Crystal record: HgSnBi2 (P4/mmm)

HgSnBi2 was built from CdSnBi2 (P4/mmm) by replacing Cd by Hg.

The geometry is from r2SCAN (VASP, 450 eV cutoff) under symmetry constraints. Single-point runs followed with the hybrid HSE06 (VASP) and RPA@r2SCAN (VASP). Values from PBEsol (GPAW) follow a separate relaxation.

Computing times, on virtual CPUs of a shared Intel Xeon server
Method | k-points | One run
r2SCAN (VASP) | 9×9×5 | not given
r2SCAN (GPAW) | 9×9×5 | 2.2 min on 4 CPUs
PBEsol (GPAW) | 9×9×5 | 87 s on 2 CPUs
LAK (VASP) | 9×9×5 | not given
MN15-L (VASP) | 9×9×5 | not given
HSE06 (VASP) | 10×10×6 | not given
RPA@r2SCAN (VASP) | n/a | not given
One run is the wall time to compute the 4-atom cell from scratch, at fixed geometry with those k-points, plus any analysis of its bands, orbitals and charges, which differs between methods. HSE06 (VASP) takes its exact exchange from every second k-point along each axis. The RPA's time for a cell covers about twenty starts of its program, on the primitive cell and several k-meshes, which count as one run.

A machine-learned potential finds that this structure, once disturbed, distorts and gains at least 44 meV per atom. The RPA's numerical error is about 5 meV per atom in a crystal with a clear gap and 15 in one without, or at times three times that, so it doesn't resolve smaller differences. The Fermi velocity is from interpolated bands, which at times puts it 10 to 20% too low. HSE06 tends to make a metal's bands too wide and its moments too large, so a GGA is often nearer to measurement. The density of states is a broadened average over interpolated bands, and can be 20% or more from the value at the Fermi level itself.

Property | Method and value
Formation energy (eV/atom) | r2SCAN gives 0.173, PBEsol gives 0.056, RPA@r2SCAN gives 0.137
Volume per atom (Å³) | r2SCAN gives 30.88, PBEsol gives 27.49
Density of states at E_F (states/eV per atom) | r2SCAN gives 0.49, HSE06 gives 0.39, PBEsol gives 0.57
Mean Fermi velocity (10⁵ m/s) | r2SCAN gives 8.4, HSE06 gives 11.0, PBEsol gives 8.7

It has no band gap in r2SCAN. It has none in HSE06 either. With 12×12×7 k-points in place of 9×9×5, r2SCAN gives a density of states at E_F of 0.44 states/eV per atom and a mean Fermi velocity of 9.3 × 10⁵ m/s.

At 0 K, the machine-learned potential PET-OMat-S finds it unstable against strain. In r2SCAN it is unstable against its elements.

Tetragonal, P4/mmm (No. 123), with a = 4.013 Å, c = 7.672 Å
Hg 1a (0, 0, 0)
Sn 1b (0, 0, 1/2)
Bi 2h (1/2, 1/2, 0.293)